Crystal record: HfPdGa (P-6m2)

HfPdGa was built from HfAuGa (P-6m2) by replacing Au by Pd.

The geometry is from r2SCAN (our DFT code, 500 eV cutoff) under symmetry constraints. Values from the hybrid HSE06 (our DFT code), PBEsol (our DFT code) and the machine-learned potential PET-OMat-S follow a separate relaxation.

Computing times, on virtual CPUs of a shared AMD EPYC server
Method | k-points | One run
r2SCAN (our DFT code) | 9×9×6 | 71 s on 1 CPU
PBEsol (our DFT code) | 9×9×6 | 48 s on 1 CPU
SCAN+rVV10 (VASP) | 9×9×6 | not given
r2SCAN+SOC (our DFT code) | 9×9×6 | 2.1 min on 1 CPU
HSE06 (our DFT code) | 7×7×5 | 80 s on 4 CPUs
PET-OMat-S | n/a | under 1 s on 1 CPU
One run is the wall time to compute the 6-atom cell from scratch, at fixed geometry with those k-points, plus any analysis of its bands, orbitals and charges, which differs between methods.

HSE06 tends to make a metal's bands too wide and its moments too large, so a GGA is often nearer to measurement. The density of states is a broadened average over interpolated bands, and can be 20% or more from the value at the Fermi level itself.

data_HfPdGa
_symmetry_space_group_name_H-M 'P-6m2'
_symmetry_Int_Tables_number 187
_cell_length_a 4.369
_cell_length_b 4.369
_cell_length_c 3.082
_cell_angle_alpha 90
_cell_angle_beta 90
_cell_angle_gamma 120
loop_
_atom_site_label
_atom_site_fract_x
_atom_site_fract_y
_atom_site_fract_z
Ga1 0.6667 0.3333 0.5
Hf1 0 0 0
Pd1 0.3333 0.6667 0.5

Property | r2SCAN | HSE06 | PBEsol | PET-OMat-S
Formation energy (eV/atom) | −0.703 | −0.772 | −0.711 | −0.665
Volume per atom (Å³) | 16.98 | 17.17 | 16.62 | 17.21
Bulk modulus (GPa) | n/a | 144 | 148 | 125
Density of states within 0.4 eV of E_F (states/eV per atom) | 0.64 | 0.55 | 0.68 | n/a
Shear modulus (GPa) | n/a | n/a | 59 | 45
Debye temperature from elasticity (K) | n/a | n/a | 293 | 257

It has no band gap in r2SCAN. It has none in HSE06 either.

A sample of this composition has been made, with a cell that fits P-62c (Demchyna et al., 2006).

At 0 K, PBEsol finds no imaginary vibration at the zone centre.